Computed properties of HfZrPt2Se4Te4 (C2/m)

This crystal was built from HfPtSe2Te2 (P-3m1; itself made from PtSe2 by substitution) by replacing 50% of the Hf by Zr in an ordered pattern.

How was it computed?
The geometry is from rVV10 (our DFT code, 420 eV cutoff) under symmetry constraints. Single-point runs followed with the hybrid HSE06 (our DFT code). Values from r2SCAN+rVV10 (our DFT code) follow a separate relaxation.

Computing times, on virtual CPUs of a shared AMD EPYC server
Method | k-points | One run
rVV10 (our DFT code) | 8×8×8 | 2.7 min on 2 CPUs
r2SCAN+rVV10 (our DFT code) | 8×8×8 | 76 s on 4 CPUs
HSE06 (our DFT code) | 8×8×8 | 2.1 min on 16 CPUs
HSE12 (our DFT code) | 8×8×8 | 2.2 min on 16 CPUs
One run is the wall time to compute the 12-atom cell from scratch, at fixed geometry with those k-points, plus any analysis of its bands, orbitals and charges, which differs between methods.

HSE06 tends to make a metal's bands too wide and its moments too large, so a GGA is often nearer to measurement. The density of states is a broadened average over interpolated bands, and can be 20% or more from the value at the Fermi level itself. The geometry comes from the rVV10 functional, which tends to make lattice constants too large, by up to about 3%.

Where are the atoms?
data_HfZrPt2Se4Te4
_symmetry_space_group_name_H-M 'C2/m'
_symmetry_Int_Tables_number 12
_cell_length_a 24.814
_cell_length_b 3.891
_cell_length_c 6.747
_cell_angle_alpha 90
_cell_angle_beta 105.68
_cell_angle_gamma 90
loop_
_atom_site_label
_atom_site_fract_x
_atom_site_fract_y
_atom_site_fract_z
Se1 0.6964 0 0.03
Se2 0.1964 0 0.5299
Te1 0.077 0 0.7419
Te2 0.5775 0 0.2461
Zr1 0 0 0
Hf1 0 0.5 0.5
Pt1 0.25 0 0.25

What is known of its stability?
At 0 K, rVV10 finds no imaginary vibration at the zone centre.

What does the calculation predict?
Property | Method and value
Formation energy (eV/atom) | rVV10 gives −0.561, r2SCAN+rVV10 gives −0.705
Volume per atom (Å³) | rVV10 gives 26.13, r2SCAN+rVV10 gives 25.35
Bulk modulus (GPa) | rVV10 gives 41, r2SCAN+rVV10 gives 36
Density of states within 0.4 eV of E_F (states/eV per atom) | rVV10 gives 0.27, HSE06 gives 0.15, r2SCAN+rVV10 gives 0.20

It has no band gap in rVV10. It has none in HSE06 or HSE12 either. VdW-DF2 in the program VASP disagrees on the volume per atom, giving 29.42 Å³.